Relaxed structures: AgAl

Films of AgAl were cut with (100) or (110) faces. Each has the bulk's composition, and bare surfaces. Indices refer to the conventional cell of the ordered crystal (P4/mmm). On the cubic axes of the simpler crystal in which Al and Ag aren't told apart, (100) is of the type {110} and (110) is of the type {100}. The in-plane lattice was held at the bulk's, and all atoms relaxed.

The (110) surface of AgAl (P4/mmm), 10.1 Å film, relaxed in r2SCAN:
40
Lattice="16.4392 0 0 0 4.0201 0 0 0 21.0467" pbc="T T F"
Al 6.141 0 6.443
Al 10.299 0 6.443
Ag 2.19 0 6.53
Ag 14.249 0 6.53
Al 4.254 2.01 6.469
Ag 8.22 2.01 6.496
Al 12.185 2.01 6.469
Ag 0 2.01 6.557
Ag 0 0 8.521
Al 4.215 0 8.512
Ag 8.22 0 8.504
Al 12.224 0 8.512
Ag 2.218 2.01 8.499
Al 6.186 2.01 8.499
Al 10.253 2.01 8.499
Ag 14.222 2.01 8.499
Ag 2.199 0 10.523
Al 6.177 0 10.523
Al 10.262 0 10.523
Ag 14.241 0 10.523
Ag 0 2.01 10.523
Al 4.195 2.01 10.523
Ag 8.22 2.01 10.523
Al 12.244 2.01 10.523
Ag 0 0 12.526
Al 4.215 0 12.535
Ag 8.22 0 12.543
Al 12.224 0 12.535
Ag 2.218 2.01 12.547
Al 6.186 2.01 12.547
Al 10.253 2.01 12.547
Ag 14.222 2.01 12.547
Ag 2.19 0 14.517
Ag 14.249 0 14.517
Ag 0 2.01 14.49
Al 6.141 0 14.604
Al 10.299 0 14.604
Al 4.254 2.01 14.578
Ag 8.22 2.01 14.551
Al 12.185 2.01 14.578

The (110) surface of AgAl (P4/mmm), 10.1 Å film, relaxed in PBEsol:
40
Lattice="16.1654 0 0 0 4.0234 0 0 0 21.0467" pbc="T T F"
Al 6.057 0 6.422
Al 10.108 0 6.422
Al 4.127 2.012 6.459
Ag 8.083 2.012 6.5
Al 12.038 2.012 6.459
Ag 2.142 0 6.56
Ag 14.024 0 6.56
Ag 0 2.012 6.584
Ag 0 0 8.532
Al 4.111 0 8.513
Ag 8.083 0 8.508
Al 12.054 0 8.513
Ag 2.151 2.012 8.519
Al 6.093 2.012 8.493
Al 10.073 2.012 8.493
Ag 14.015 2.012 8.519
Ag 2.141 0 10.523
Al 6.093 0 10.523
Al 10.073 0 10.523
Ag 14.024 0 10.523
Ag 0 2.012 10.523
Al 4.087 2.012 10.523
Ag 8.083 2.012 10.523
Al 12.079 2.012 10.523
Ag 0 0 12.515
Al 4.111 0 12.534
Ag 8.083 0 12.538
Al 12.054 0 12.534
Ag 2.151 2.012 12.528
Ag 14.015 2.012 12.528
Al 6.093 2.012 12.554
Al 10.073 2.012 12.554
Ag 2.142 0 14.487
Ag 14.024 0 14.487
Ag 0 2.012 14.462
Ag 8.083 2.012 14.547
Al 6.057 0 14.624
Al 10.108 0 14.624
Al 4.127 2.012 14.588
Al 12.038 2.012 14.588
